Relaxed structures: KRhF6

The outermost plane of F on both faces of a (11-20) film of KRhF6 was replaced by Cl or Br. The film has 16 atoms in its cell. They relaxed, at the in-plane lattice that an earlier step gave it.

A (11-20) film of KRhF6, about 8 Å thick, spin-polarized, relaxed in PBEsol:
16
Lattice="4.9653 0 0 -1.361 6.3795 0 0 0 19.6111" pbc="T T F"
F 3.616 0.723 6.512
F -0.026 5.698 6.521
Rh 2.489 0.006 7.795
F 1.575 1.644 7.83
F 2.044 4.747 7.776
K 4.28 3.192 8.149
F 3.645 0.673 9.119
F 0.002 5.69 9.13
F 0.64 2.517 10.492
F 2.922 3.879 10.481
K -1.356 6.377 11.462
F 2.71 1.545 11.781
Rh 1.796 3.184 11.816
F 0.88 4.822 11.835
F 0.669 2.467 13.099
F 2.95 3.871 13.09

A (11-20) film of KRhF6, about 8 Å thick, spin-polarized, relaxed in r2SCAN:
16
Lattice="4.9653 0 0 -1.361 6.3795 0 0 0 19.6111" pbc="T T F"
F 3.616 0.661 6.523
F -0.041 5.74 6.546
Rh 2.487 0 7.827
F 1.989 4.704 7.81
F 1.624 1.677 7.859
K 4.284 3.191 8.119
F 3.653 0.632 9.152
F -0.002 5.729 9.176
F 2.925 3.841 10.435
F 0.632 2.558 10.459
K -1.36 6.378 11.492
F 2.661 1.513 11.752
Rh 1.798 3.189 11.784
F 0.935 4.865 11.801
F 0.669 2.529 13.088
F 2.965 3.829 13.065

A (11-20) film of KRhF6, about 8 Å thick, with Cl for the outermost F, relaxed in PBEsol:
16
Lattice="4.9653 0 0 -1.361 6.3795 0 0 0 19.5818" pbc="T T F"
Cl 3.899 0.767 5.946
Cl -0.291 5.616 5.944
Rh 1.124 6.379 7.478
F 1.579 1.663 7.59
F 2.029 4.715 7.584
K 4.278 3.189 8.519
F -0.061 5.749 8.849
F 3.671 0.625 8.851
F 0.614 2.565 10.731
F 2.985 3.82 10.733
K 0.006 0.001 11.063
F 2.705 1.527 11.992
F 0.894 4.854 11.998
Rh 1.8 3.191 12.104
Cl 0.386 2.423 13.636
Cl 3.215 3.953 13.638

A (11-20) film of KRhF6, about 8 Å thick, with Cl for the outermost F, relaxed in r2SCAN:
16
Lattice="4.9653 0 0 -1.361 6.3795 0 0 0 19.5818" pbc="T T F"
Cl 3.902 0.786 5.968
Cl -0.295 5.596 5.966
Rh 1.123 6.379 7.513
F 1.579 1.666 7.627
F 2.03 4.712 7.621
K 4.28 3.189 8.493
F 3.67 0.621 8.883
F -0.061 5.753 8.882
F 0.615 2.569 10.699
F 2.985 3.817 10.7
K 0.005 0.001 11.089
F 2.706 1.524 11.955
F 0.894 4.858 11.961
Rh 1.8 3.191 12.069
Cl 0.383 2.404 13.614
Cl 3.218 3.974 13.615

A (11-20) film of KRhF6, about 8 Å thick, with Br for the outermost F, relaxed in PBEsol:
16
Lattice="4.9653 0 0 -1.361 6.3795 0 0 0 19.5818" pbc="T T F"
Br 3.952 0.864 5.761
Br -0.323 5.52 5.752
Rh 1.135 6.371 7.397
F 1.502 1.624 7.511
F 2.13 4.739 7.485
K 4.242 3.186 8.639
F 3.655 0.652 8.786
F -0.024 5.692 8.777
F 0.63 2.538 10.795
F 2.948 3.877 10.805
K 0.042 0.004 10.943
F 2.783 1.566 12.071
F 0.793 4.83 12.096
Rh 1.789 3.198 12.185
Br 0.333 2.326 13.821
Br 3.247 4.049 13.83

A (11-20) film of KRhF6, about 8 Å thick, with Br for the outermost F, relaxed in r2SCAN:
16
Lattice="4.9653 0 0 -1.361 6.3795 0 0 0 19.5818" pbc="T T F"
Br 3.961 0.872 5.77
Br -0.343 5.51 5.765
Rh 1.129 6.374 7.426
F 1.52 1.648 7.535
F 2.102 4.72 7.516
K 4.259 3.186 8.607
F 3.657 0.642 8.808
F -0.036 5.713 8.802
F 0.628 2.548 10.774
F 2.96 3.856 10.779
K 0.026 0.004 10.975
F 2.765 1.542 12.047
F 0.822 4.849 12.066
Rh 1.794 3.196 12.156
Br 0.323 2.318 13.811
Br 3.267 4.059 13.817
